Relaxed structures: Cu2SnS3

In Cu2SnS3, every Sn atom was replaced by Ti, Zr or Pb. Each began in the structure of Cu2SnS3, and the atoms and the lattice relaxed within its symmetry.

Cu2SnS3 (Cc), relaxed in PBEsol (VASP):
{"group": "Cc", "cell": {"a": 6.595, "b": 11.418, "c": 6.62, "beta": 109.7}, "sites": [["Cu", "4a", 0.0061, 0.0814, 0.0107], ["Cu", "4a", 0.4963, 0.2518, 0.0111], ["S", "4a", 0.0961, 0.0847, 0.374], ["S", "4a", 0.1317, 0.2372, 0.8742], ["S", "4a", 0.1376, 0.4078, 0.3961], ["Sn", "4a", 0.4851, 0.0931, 0.4932]]}

Cu2TiS3 (Cc), held on the lattice of Cu2SnS3, relaxed in PBEsol (VASP):
{"group": "Cc", "cell": {"a": 6.596, "b": 11.418, "c": 6.621, "beta": 109.71}, "sites": [["Cu", "4a", 0.012, 0.0858, 0.0114], ["Cu", "4a", 0.4904, 0.2512, 0.0078], ["S", "4a", 0.1163, 0.2549, 0.8794], ["S", "4a", 0.1209, 0.084, 0.3833], ["S", "4a", 0.1254, 0.4143, 0.3795], ["Ti", "4a", 0.4879, 0.0834, 0.4979]]}
